Relaxed structures: Sc2CF2

Shear strain was applied to Sc2CF2 between [11-20] and [0001]. The strain is the decrease of the right angle between them, in hundredths of a radian. Indices refer to the conventional cell of the ordered crystal (R-3m). Only the atoms relaxed in the strained cells.

Sc2CF2 (R-3m), relaxed in r2SCAN+D3(BJ) (VASP):
{"group": "R-3m", "cell": {"a": 3.266, "c": 21.067}, "sites": [["C", "3a", 0, 0, 0], ["F", "6c", 0, 0, 0.2199], ["Sc", "6c", 0, 0, 0.3933]]}

Sc2CF2 (R-3m), relaxed in rev-vdW-DF2 (VASP):
{"group": "R-3m", "cell": {"a": 3.264, "c": 21.463}, "sites": [["C", "3a", 0, 0, 0], ["F", "6c", 0, 0, 0.2215], ["Sc", "6c", 0, 0, 0.3923]]}

Sc2CF2 (R-3m), +0.75% shear strain between [11-20] and [0001], relaxed in r2SCAN+D3(BJ) (VASP):
{"group": "P-1", "cell": {"a": 3.266, "b": 3.266, "c": 7.262, "alpha": 89.79, "beta": 77.22, "gamma": 60.0}, "sites": [["C", "1a", 0, 0, 0], ["F", "2i", 0.4446, 0.7753, 0.3403], ["Sc", "2i", 0.2161, 0.3906, 0.18]]}

Sc2CF2 (R-3m), +0.75% shear strain between [11-20] and [0001], relaxed in rev-vdW-DF2 (VASP):
{"group": "P-1", "cell": {"a": 3.264, "b": 3.264, "c": 7.387, "alpha": 89.79, "beta": 77.45, "gamma": 60.0}, "sites": [["C", "1a", 0, 0, 0], ["F", "2i", 0.448, 0.7736, 0.3356], ["Sc", "2i", 0.2182, 0.3895, 0.1769]]}

Sc2CF2 (R-3m), +1.5% shear strain between [11-20] and [0001], relaxed in r2SCAN+D3(BJ) (VASP):
{"group": "P-1", "cell": {"a": 3.266, "b": 3.266, "c": 7.25, "alpha": 89.58, "beta": 77.41, "gamma": 60.0}, "sites": [["C", "1a", 0, 0, 0], ["F", "2i", 0.4496, 0.7706, 0.3403], ["Sc", "2i", 0.2189, 0.3879, 0.18]]}

Sc2CF2 (R-3m), +1.5% shear strain between [11-20] and [0001], relaxed in rev-vdW-DF2 (VASP):
{"group": "P-1", "cell": {"a": 3.264, "b": 3.264, "c": 7.375, "alpha": 89.58, "beta": 77.64, "gamma": 60.0}, "sites": [["C", "1a", 0, 0, 0], ["F", "2i", 0.4532, 0.7685, 0.3356], ["Sc", "2i", 0.2211, 0.3867, 0.1769]]}

Sc2CF2 (R-3m), +2.25% shear strain between [11-20] and [0001], relaxed in r2SCAN+D3(BJ) (VASP):
{"group": "P-1", "cell": {"a": 3.266, "b": 3.266, "c": 7.239, "alpha": 89.38, "beta": 77.6, "gamma": 60.0}, "sites": [["C", "1a", 0, 0, 0], ["F", "2i", 0.4546, 0.7658, 0.3403], ["Sc", "2i", 0.2218, 0.3851, 0.18]]}

Sc2CF2 (R-3m), +2.25% shear strain between [11-20] and [0001], relaxed in rev-vdW-DF2 (VASP):
{"group": "P-1", "cell": {"a": 3.264, "b": 3.264, "c": 7.363, "alpha": 89.37, "beta": 77.83, "gamma": 60.0}, "sites": [["C", "1a", 0, 0, 0], ["F", "2i", 0.4584, 0.7634, 0.3356], ["Sc", "2i", 0.2239, 0.3839, 0.1769]]}
